Crystal record: ZnTeCl (P21/m)

This crystal was built from HgSBr (P21/m) by replacing Br by Cl, then replacing Hg by Zn, then replacing S by Te.

The geometry is from r2SCAN+D3(BJ) (VASP, 450 eV cutoff) under symmetry constraints. Values from PBE+D3(BJ) (VASP) follow a separate relaxation.

Computing times, on virtual CPUs of a shared server
Method | k-points | One run
r2SCAN+D3(BJ) (VASP) | 10×8×6 | not given
r2SCAN+D3(BJ) (GPAW) | 10×8×6 | 11 min on 8 CPUs
PBE+D3(BJ) (VASP) | 10×8×6 | not given
r2SCAN+rVV10 (VASP) | 10×8×6 | not given
One run is the wall time to compute the 6-atom cell from scratch, at fixed geometry with those k-points, plus any analysis of its bands, orbitals and charges, which differs between methods.

The cell's proportions changed by 26% as it relaxed. To within 0.02 Å, the relaxed crystal has the higher symmetry Pmma. A machine-learned potential finds that this structure, once disturbed, distorts and gains at least 39 meV per atom. In a test of crystals so near a higher symmetry, about one in twenty had stopped over 1 meV per atom short of its minimum. The density of states is a broadened average over interpolated bands, and can be 20% or more from the value at the Fermi level itself.

Monoclinic, P21/m (No. 11), with a = 4.243 Å, b = 5.686 Å, c = 6.669 Å, β = 90.0°
Te 2e (0.500, 1/4, 0.436)
Cl 2e (0.000, 1/4, 0.868)
Zn 2e (0.000, 1/4, 0.203)

At 0 K, local-orbital LDA in the program CP2K finds it unstable, with imaginary vibration at the zone centre (down to 131i cm⁻¹).

Property | r2SCAN+D3(BJ) | PBE+D3(BJ)
Formation energy (eV/atom) | −0.744 | −0.614
Volume per atom (Å³) | 26.81 | 26.89
Density of states at E_F (states/eV per atom) | 0.14 | 0.14

It has no band gap in r2SCAN+D3(BJ), and the states at the Fermi level are mainly Te p. With 14×11×8 k-points in place of 10×8×6, r2SCAN+D3(BJ) gives a density of states at E_F of 0.05 states/eV per atom.